SrMgHf2O6 (I-42m)

SrMgHf2O6 was modelled from SrTiO3 (I4/mcm) by replacing Ti by Hf, then replacing 50% of the Sr by Mg in an ordered pattern.

The geometry is from PBEsol (VASP, 520 eV cutoff) under symmetry constraints. Single-point runs followed with the hybrid HSE06@PBE (GPAW) and r2SCAN (VASP). Values from the machine-learned potential SevenNet-0 follow a separate relaxation.

Computing times, on virtual CPUs of a shared server
Method | k-points | One run
PBEsol (VASP) | 6×6×6 | not given
r2SCAN (VASP) | 6×6×6 | not given
HSE06@PBE (GPAW) | 3×3×3 | 2.7 min on 2 CPUs
SevenNet-0 | n/a | under 1 s on 1 CPU
One run is the wall time to compute the 10-atom cell from scratch, at fixed geometry with those k-points, plus any analysis of its bands, orbitals and charges, which differs between methods.

A machine-learned potential finds that this structure, once disturbed, distorts and gains at least 74 meV per atom.

The crystal is tetragonal (I-42m). Its primitive cell in POSCAR format:
SrMgHf2O6
1.0
-2.7742 2.7742 4.0641
2.7742 -2.7742 4.0641
2.7742 2.7742 -4.0641
O Hf Mg Sr
6 2 1 1
Direct
0.7941 0.2941 0.1547
0.3605 0.2059 0.5
0.7059 0.8605 0.5
0.1395 0.6395 0.8453
0.75 0.75 0
0.25 0.25 0
0 0 0
0.5 0.5 0
0.75 0.25 0.5
0.25 0.75 0.5

Mg has 4 O at 2.22 Å.

Band gap (eV): PBEsol gives 3.67, HSE06@PBE gives 5.37, r2SCAN gives 4.47
Formation energy (eV/atom): PBEsol gives −3.265, SevenNet-0 gives −3.190
Volume per atom (Å³): PBEsol gives 12.51, SevenNet-0 gives 12.96
Harmonic-mean electron mass (m_e): PBEsol gives 0.411
Harmonic-mean hole mass (m_e): PBEsol gives 1.07

In PBEsol the gap is direct; the valence edge is mainly O p; the conduction edge is mainly O s and Mg s.

At 0 K, SevenNet-0 finds it unstable, with imaginary vibration at the zone centre (down to 164i cm⁻¹).